Relaxed structures: Bi

The crystal structure of Bi was changed from Pnma to hcp or P21/m. The composition was held, and the atoms and the lattice relaxed within each structure's symmetry.

Bi (P63/mmc), unstable to distortion according to a learned potential, relaxed in PBEsol (VASP):
{"group": "P6_3/mmc", "cell": {"a": 3.469, "c": 5.758}, "sites": [["Bi", "2c", "1/3", "2/3", 0.25]]}

Bi (P63/mmc), unstable to distortion according to a learned potential, relaxed in SCAN+rVV10 (VASP):
{"group": "P6_3/mmc", "cell": {"a": 3.479, "c": 5.784}, "sites": [["Bi", "2c", "1/3", "2/3", 0.25]]}
